Hexagonal Ni7Ru from first principles

This crystal was modelled from Ru (P63/mmc) by replacing 87.5% of the Ru by Ni in an ordered pattern.

The geometry is from r2SCAN (VASP, 450 eV cutoff) under symmetry constraints. Single-point runs followed with PBEsol+SOC (VASP). Values from PBEsol (VASP) follow a separate relaxation.

Computing times, on virtual CPUs of a shared Intel Xeon server
Method | k-points | One run
r2SCAN (VASP) | 8×8×8 | not given
r2SCAN (GPAW) | 8×8×8 | 9.3 min on 8 CPUs
PBEsol (VASP) | 8×8×8 | not given
PBEsol+SOC (VASP) | 8×8×8 | not given
One run is the wall time to compute the 8-atom cell from scratch, at fixed geometry with those k-points, plus any analysis of its bands, orbitals and charges, which differs between methods.

r2SCAN tends to overstate a metal's moments. The density of states is a broadened average over interpolated bands, and can be 20% or more from the value at the Fermi level itself. Bulk Ni7Ru was computed with parallel spins. At its relaxed geometry under PBEsol, one antiparallel start ends within 15 meV per magnetic atom, so the true order is left open. That test may not hold for r2SCAN, which finds much larger moments.

{"space_group": "P-6m2 (No. 187)", "abc_angstrom": [5.002, 5.002, 4.084], "angles": [90, 90, 120], "sites": [["Ni", "3k", 0.5039, 0.0078, 0.5], ["Ni", "1b", 0, 0, 0.5], ["Ni", "3j", 0.3341, 0.1671, 0], ["Ru", "1c", 0.3333, 0.6667, 0]]}

Method | Formation energy (eV/atom) | Spin moment per atom (μB) | Volume per atom (Å³) | Density of states within 0.4 eV of E_F (states/eV per atom)
r2SCAN | 0.081 | 0.81 | 11.06 | 1.26
PBEsol | 0.085 | 0.54 | 10.83 | 1.70
PBEsol+SOC | n/a | 0.62 | n/a | 1.68

It has no band gap in r2SCAN, and the states at the Fermi level are mainly Ni d.

At 0 K, the machine-learned potential MACE-MPA-0 finds no imaginary vibration in a supercell of 64 atoms. In r2SCAN it is unstable against its elements.